Relaxed structures: Sr2ScRuO6

In Sr2ScRuO6, a fraction x of the Sr atoms was replaced by Ca. Every composition used one cell of 20 atoms with 4 of these sites, and the atoms and the lattice relaxed.

SrCaScRuO6 (R3), spin-polarized, relaxed in PBE (VASP):
{"group": "R3", "cell": {"a": 5.663, "c": 13.687}, "sites": [["Ca", "3a", 0, 0, 0.736], ["O", "9b", 0.0172, 0.4491, 0.2517], ["O", "9b", 0.0952, 0.749, 0.0867], ["Ru", "3a", 0, 0, 0.5001], ["Sc", "3a", 0, 0, 0.9995], ["Sr", "3a", 0, 0, 0.2491]]}

Ca2ScRuO6 (R-3), spin-polarized, relaxed in PBE (VASP):
{"group": "R-3", "cell": {"a": 5.613, "c": 13.501}, "sites": [["Ca", "6c", 0, 0, 0.2588], ["O", "18f", 0.0164, 0.4239, 0.2497], ["Ru", "3b", 0, 0, 0.5], ["Sc", "3a", 0, 0, 0]]}
